Relaxed structures: InGaSc2N4

Biaxial strain was applied to InGaSc2N4 in the (0001) plane. Positive strain is tensile. Indices refer to the conventional cell of the ordered crystal (R3m). The atoms and the rest of the lattice relaxed, so that the only stress is the imposed one.

InGaSc2N4 (R3m), -3% biaxial strain in the (0001) plane, relaxed in PBE (VASP):
{"group": "R3m", "cell": {"a": 3.333, "c": 34.212}, "sites": [["Ga", "3a", 0, 0, 0.5], ["In", "3a", 0, 0, 0.7512], ["N", "3a", 0, 0, 0.1853], ["N", "3a", 0, 0, 0.4432], ["N", "3a", 0, 0, 0.6874], ["N", "3a", 0, 0, 0.9367], ["Sc", "3a", 0, 0, 0.2475], ["Sc", "3a", 0, 0, 0.9988]]}

InGaSc2N4 (R3m), -1.5% biaxial strain in the (0001) plane, relaxed in PBE (VASP):
{"group": "R3m", "cell": {"a": 3.385, "c": 33.881}, "sites": [["Ga", "3a", 0, 0, 0.5002], ["In", "3a", 0, 0, 0.7515], ["N", "3a", 0, 0, 0.1852], ["N", "3a", 0, 0, 0.4427], ["N", "3a", 0, 0, 0.6869], ["N", "3a", 0, 0, 0.9364], ["Sc", "3a", 0, 0, 0.2479], ["Sc", "3a", 0, 0, 0.9991]]}

InGaSc2N4 (R3m), +1.5% biaxial strain in the (0001) plane, relaxed in PBE (VASP):
{"group": "R3m", "cell": {"a": 3.488, "c": 33.22}, "sites": [["Ga", "3a", 0, 0, 0.5007], ["In", "3a", 0, 0, 0.752], ["N", "3a", 0, 0, 0.185], ["N", "3a", 0, 0, 0.4419], ["N", "3a", 0, 0, 0.6859], ["N", "3a", 0, 0, 0.9359], ["Sc", "3a", 0, 0, 0.2488], ["Sc", "3a", 0, 0, 0.9997]]}

InGaSc2N4 (R3m), +3% biaxial strain in the (0001) plane, relaxed in PBE (VASP):
{"group": "R3m", "cell": {"a": 3.539, "c": 32.893}, "sites": [["Ga", "3a", 0, 0, 0.4991], ["In", "3a", 0, 0, 0.2478], ["N", "3a", 0, 0, 0.0643], ["N", "3a", 0, 0, 0.3146], ["N", "3a", 0, 0, 0.5585], ["N", "3a", 0, 0, 0.815], ["Sc", "3a", 0, 0, 0], ["Sc", "3a", 0, 0, 0.7507]]}

InGaSc2N4 (R3m), +3% biaxial strain in the (0001) plane, other dimensions held, relaxed in PBE (VASP):
{"group": "R3m", "cell": {"a": 3.539, "c": 33.55}, "sites": [["Ga", "3a", 0, 0, 0.4995], ["In", "3a", 0, 0, 0.248], ["N", "3a", 0, 0, 0.064], ["N", "3a", 0, 0, 0.3143], ["N", "3a", 0, 0, 0.5582], ["N", "3a", 0, 0, 0.8147], ["Sc", "3a", 0, 0, 0.0003], ["Sc", "3a", 0, 0, 0.751]]}
